Ca2Mg2Ag3AuZn2 (C2)

Ca2Mg2Ag3AuZn2 was derived from CaMgAu2Zn (I-4m2) by replacing 75% of the Au by Ag in an ordered pattern.

Method
r2SCAN: meta-GGA DFT (our DFT code), gave the structure
PBEsol: plane-wave DFT (our DFT code), relaxed for itself
MACE-MPA-0: machine-learned potential, relaxed for itself
BEEF-vdW: plane-wave DFT (VASP), relaxed for itself

Computing times, on virtual CPUs of a shared AMD EPYC server
Method | k-points | One run
r2SCAN (our DFT code) | 5×6×6 | 2.8 min on 1 CPU
PBEsol (our DFT code) | 5×6×6 | 1.9 min on 1 CPU
BEEF-vdW (VASP) | 5×6×6 | not given
MACE-MPA-0 | n/a | under 1 s on 1 CPU
One run is the wall time to compute the 10-atom cell from scratch, at fixed geometry with those k-points, plus any analysis of its bands, orbitals and charges, which differs between methods.

BEEF-vdW is a GGA with nonlocal correlation for dispersion forces, fitted with surface chemistry in mind. The density of states is a broadened average over interpolated bands, and can be 20% or more from the value at the Fermi level itself.

Structure
The crystal is monoclinic (C2). Its primitive cell in POSCAR format:
Ca2Mg2Ag3AuZn2
1.0
-4.2102 4.0336 0
-4.2207 -4.0454 0
-2.1104 -2.0227 6.2552
Mg Ca Zn Ag Au
2 2 2 3 1
Direct
0.7514 0.4969 0.5038
0.2486 0.9993 0.5038
0 0.9941 0.0117
0.5 0.4943 0.0114
0.7502 0.0051 0.4883
0.2498 0.5066 0.4883
0 0.6101 0.7798
0.5 0.1104 0.7792
0.5 0.8923 0.2154
0 0.3908 0.2183

Stability
At 0 K, r2SCAN finds no imaginary vibration at the zone centre, though PBEsol finds a vibration that is very soft or unstable.

Properties
Method | Formation energy (eV/atom) | Volume per atom (Å³) | Density of states within 0.4 eV of E_F (states/eV per atom)
r2SCAN | −0.303 | 21.30 | 0.43
PBEsol | −0.297 | 20.71 | 0.46
MACE-MPA-0 | −0.331 | 21.90 | n/a
BEEF-vdW | −0.302 | 22.67 | 0.47

It has no band gap in r2SCAN.